Computed properties of Zr2TiMoTe8 (P2/m)

This crystal was built from Zr2TiMoSe8 (P2/m; itself made from ZrTiSe4 by substitution) by replacing Se by Te.

Structure relaxed by rev-vdW-DF2 in the program VASP. Also run on that structure: r2SCAN+rVV10 (VASP).

Computing times, on virtual CPUs of a shared server
Method | k-points | One run
rev-vdW-DF2 (VASP) | 5×9×3 | 3.5 min on 8 CPUs
r2SCAN+rVV10 (VASP) | 5×9×3 | 6 min on 8 CPUs
One run is the wall time to compute the 12-atom cell from scratch, at fixed geometry with those k-points, plus any analysis of its bands, orbitals and charges, which differs between methods.

A machine-learned potential finds that this structure, once disturbed, distorts and gains at least 21 meV per atom. The density of states is a broadened average over interpolated bands, and can be 20% or more from the value at the Fermi level itself.

data_Zr2TiMoTe8
_symmetry_space_group_name_H-M 'P2/m'
_symmetry_Int_Tables_number 10
_cell_length_a 6.562
_cell_length_b 3.776
_cell_length_c 13.253
_cell_angle_alpha 90
_cell_angle_beta 90.07
_cell_angle_gamma 90
loop_
_atom_site_label
_atom_site_fract_x
_atom_site_fract_y
_atom_site_fract_z
Ti1 0 0 0
Te1 0.6775 0 0.138
Te2 0.1556 0.5 0.6333
Te3 0.1571 0.5 0.1328
Te4 0.3241 0 0.3613
Zr1 0.5 0.5 0
Zr2 0.5 0.5 0.5
Mo1 0 0 0.5

Property | Method and value
Formation energy (eV/atom) | rev-vdW-DF2 gives −0.616
Volume per atom (Å³) | rev-vdW-DF2 gives 27.36
Density of states within 0.4 eV of E_F (states/eV per atom) | rev-vdW-DF2 gives 0.58, r2SCAN+rVV10 gives 0.51

It has no band gap in rev-vdW-DF2, and the states at the Fermi level are mainly Mo d and Te p.